Trigonal V7Fe6 from first principles

This crystal was built from Ta7Fe6 (R-3m) by replacing Ta by V.

The geometry is from PBEsol (VASP, 500 eV cutoff) under symmetry constraints. Values from the machine-learned potential PET-OMat-S follow a separate relaxation.

Computing times, on virtual CPUs of a shared server
Method | k-points | One run
PBEsol (VASP) | 7×7×7 | 3.9 min on 16 CPUs
PET-OMat-S | n/a | under 1 s on 1 CPU
One run is the wall time to compute the 13-atom cell from scratch, at fixed geometry with those k-points, plus any analysis of its bands, orbitals and charges, which differs between methods.

The density of states is a broadened average over interpolated bands, and can be 20% or more from the value at the Fermi level itself. The spins were started parallel, and another order may lie lower.

Property | PBEsol | PET-OMat-S
Formation energy (eV/atom) | −0.164 | −0.124
Spin moment per atom (μB) | 0.33 | n/a
Volume per atom (Å³) | 11.69 | 12.16
Bulk modulus (GPa) | n/a | 167
Density of states within 0.4 eV of E_F (states/eV per atom) | 1.30 | n/a

It has no band gap in PBEsol, and the states at the Fermi level are mainly V d and Fe d.

At 0 K, PET-OMat-S finds no imaginary vibration in a supercell of 52 atoms.

The crystal is trigonal (R-3m). Its primitive cell in extended XYZ format, in Å:
13
Lattice="4.6573 0 0 -2.3286 -4.0333 0 0 2.6889 -8.0873" pbc="T T T"
Fe -1.143 -0.66 -6.204
Fe 0 1.32 -6.204
Fe 1.143 -0.66 -6.204
Fe 3.472 -0.684 -1.883
Fe 2.329 -2.665 -1.883
Fe 1.185 -0.684 -1.883
V 0 0 0
V 0 0 -4.058
V 2.329 -1.344 -4.029
V 0 -2.689 -0.425
V 2.329 1.344 -7.662
V 0 -2.689 -2.891
V 2.329 1.344 -5.196